Relaxed structures: C10H6Cl2N2O4

In C10H6Cl2N2O4, every Cl atom was replaced by Br or I. Each began in the structure of C10H6Cl2N2O4, and the atoms and the lattice relaxed within its symmetry.

C10H6Cl2N2O4 (P-1), relaxed in HSE06+D3 (VASP):
{"group": "P-1", "cell": {"a": 4.895, "b": 5.85, "c": 10.49, "alpha": 81.59, "beta": 82.46, "gamma": 77.7}, "sites": [["C", "2i", 0.0724, 0.7818, 0.0592], ["C", "2i", 0.1664, 0.8408, 0.9305], ["C", "2i", 0.3399, 0.3264, 0.5587], ["C", "2i", 0.3647, 0.3725, 0.4276], ["C", "2i", 0.4788, 0.4548, 0.6384], ["Cl", "2i", 0.2087, 0.2291, 0.3364], ["H", "2i", 0.1325, 0.6053, 0.1082], ["H", "2i", 0.1894, 0.1494, 0.7185], ["H", "2i", 0.3008, 0.7111, 0.8741], ["N", "2i", 0.0929, 0.0591, 0.872], ["O", "2i", 0.1951, 0.1742, 0.6201], ["O", "2i", 0.4502, 0.4061, 0.7563]]}

C10H6Cl2N2O4 (P-1), relaxed in r2SCAN+D4 (our DFT code):
{"group": "P-1", "cell": {"a": 4.737, "b": 5.86, "c": 10.478, "alpha": 81.88, "beta": 81.14, "gamma": 76.57}, "sites": [["C", "2i", 0.0674, 0.7804, 0.0584], ["C", "2i", 0.16, 0.8339, 0.9276], ["C", "2i", 0.3412, 0.3225, 0.5575], ["C", "2i", 0.3641, 0.3762, 0.4261], ["C", "2i", 0.4839, 0.4461, 0.6389], ["Cl", "2i", 0.2038, 0.2352, 0.3328], ["H", "2i", 0.1233, 0.6031, 0.1069], ["H", "2i", 0.1901, 0.1406, 0.7168], ["H", "2i", 0.2902, 0.6991, 0.869], ["N", "2i", 0.0916, 0.0536, 0.8696], ["O", "2i", 0.1955, 0.168, 0.6174], ["O", "2i", 0.4615, 0.3881, 0.7564]]}

C10H6Br2N2O4 (P-1), relaxed in rVV10 (our DFT code):
{"group": "P-1", "cell": {"a": 4.989, "b": 5.825, "c": 10.493, "alpha": 82.2, "beta": 82.44, "gamma": 76.28}, "sites": [["Br", "2i", 0.1892, 0.2142, 0.3272], ["C", "2i", 0.071, 0.778, 0.0594], ["C", "2i", 0.1739, 0.8352, 0.9317], ["C", "2i", 0.345, 0.3273, 0.5589], ["C", "2i", 0.3646, 0.3756, 0.427], ["C", "2i", 0.4874, 0.4517, 0.6402], ["H", "2i", 0.1292, 0.5992, 0.1087], ["H", "2i", 0.2026, 0.1494, 0.72], ["H", "2i", 0.3143, 0.7018, 0.8761], ["N", "2i", 0.1022, 0.0575, 0.8726], ["O", "2i", 0.2036, 0.1744, 0.6202], ["O", "2i", 0.4675, 0.3966, 0.7588]]}

C10H6Br2N2O4 (P-1), relaxed in r2SCAN+D3(BJ) (our DFT code):
{"group": "P-1", "cell": {"a": 4.95, "b": 5.878, "c": 10.486, "alpha": 81.7, "beta": 81.31, "gamma": 76.61}, "sites": [["Br", "2i", 0.1929, 0.2209, 0.3291], ["C", "2i", 0.0675, 0.7811, 0.0588], ["C", "2i", 0.1684, 0.8379, 0.9301], ["C", "2i", 0.344, 0.3274, 0.5592], ["C", "2i", 0.3655, 0.3776, 0.4276], ["C", "2i", 0.4855, 0.4497, 0.6396], ["H", "2i", 0.1232, 0.6045, 0.1077], ["H", "2i", 0.2003, 0.1493, 0.7199], ["H", "2i", 0.3047, 0.7066, 0.8732], ["N", "2i", 0.1, 0.057, 0.8718], ["O", "2i", 0.2021, 0.1765, 0.6209], ["O", "2i", 0.4633, 0.3932, 0.7573]]}

C10H6Br2N2O4 (P-1), relaxed in r2SCAN+D4 (our DFT code):
{"group": "P-1", "cell": {"a": 4.975, "b": 5.876, "c": 10.516, "alpha": 81.54, "beta": 81.31, "gamma": 76.7}, "sites": [["Br", "2i", 0.1934, 0.2196, 0.3312], ["C", "2i", 0.071, 0.7806, 0.0579], ["C", "2i", 0.1698, 0.8408, 0.9296], ["C", "2i", 0.3429, 0.3288, 0.5599], ["C", "2i", 0.3657, 0.377, 0.4285], ["C", "2i", 0.4842, 0.4517, 0.6394], ["H", "2i", 0.1297, 0.6035, 0.106], ["H", "2i", 0.1974, 0.153, 0.721], ["H", "2i", 0.3071, 0.7118, 0.8723], ["N", "2i", 0.098, 0.0604, 0.8722], ["O", "2i", 0.1999, 0.1792, 0.6222], ["O", "2i", 0.4609, 0.397, 0.7569]]}

C10H6I2N2O4 (P-1), relaxed in rVV10 (our DFT code):
{"group": "P-1", "cell": {"a": 5.571, "b": 5.741, "c": 10.146, "alpha": 84.73, "beta": 85.02, "gamma": 76.99}, "sites": [["C", "2i", 0.0962, 0.7788, 0.0535], ["C", "2i", 0.2161, 0.8817, 0.9443], ["C", "2i", 0.3513, 0.3458, 0.5662], ["C", "2i", 0.3638, 0.3671, 0.4304], ["C", "2i", 0.4911, 0.4811, 0.6444], ["H", "2i", 0.1754, 0.6011, 0.0982], ["H", "2i", 0.2233, 0.2048, 0.737], ["H", "2i", 0.3893, 0.7849, 0.898], ["I", "2i", 0.1679, 0.1763, 0.3266], ["N", "2i", 0.1196, 0.1029, 0.8909], ["O", "2i", 0.2185, 0.2085, 0.6357], ["O", "2i", 0.4707, 0.4514, 0.7671]]}

C10H6I2N2O4 (P-1), relaxed in r2SCAN+D3(BJ) (our DFT code):
{"group": "P-1", "cell": {"a": 5.588, "b": 5.796, "c": 10.037, "alpha": 84.71, "beta": 84.54, "gamma": 77.51}, "sites": [["C", "2i", 0.0913, 0.7841, 0.0552], ["C", "2i", 0.2161, 0.8846, 0.9466], ["C", "2i", 0.3522, 0.3458, 0.566], ["C", "2i", 0.3652, 0.3688, 0.4295], ["C", "2i", 0.4901, 0.4794, 0.6451], ["H", "2i", 0.1668, 0.6102, 0.1011], ["H", "2i", 0.2276, 0.2035, 0.737], ["H", "2i", 0.3898, 0.7898, 0.9024], ["I", "2i", 0.1734, 0.1827, 0.3246], ["N", "2i", 0.1243, 0.1003, 0.8916], ["O", "2i", 0.2219, 0.2097, 0.6357], ["O", "2i", 0.4678, 0.4483, 0.7676]]}

C10H6I2N2O4 (P-1), relaxed in r2SCAN+D4 (our DFT code):
{"group": "P-1", "cell": {"a": 5.603, "b": 5.791, "c": 10.102, "alpha": 84.27, "beta": 84.46, "gamma": 77.69}, "sites": [["C", "2i", 0.0931, 0.7835, 0.0542], ["C", "2i", 0.2124, 0.8854, 0.944], ["C", "2i", 0.3511, 0.3461, 0.5659], ["C", "2i", 0.3657, 0.369, 0.4301], ["C", "2i", 0.4887, 0.4793, 0.6443], ["H", "2i", 0.1701, 0.6091, 0.0992], ["H", "2i", 0.2227, 0.2048, 0.7361], ["H", "2i", 0.3831, 0.7912, 0.8977], ["I", "2i", 0.1746, 0.183, 0.3265], ["N", "2i", 0.1189, 0.1017, 0.8901], ["O", "2i", 0.2195, 0.2102, 0.6353], ["O", "2i", 0.4656, 0.448, 0.7661]]}
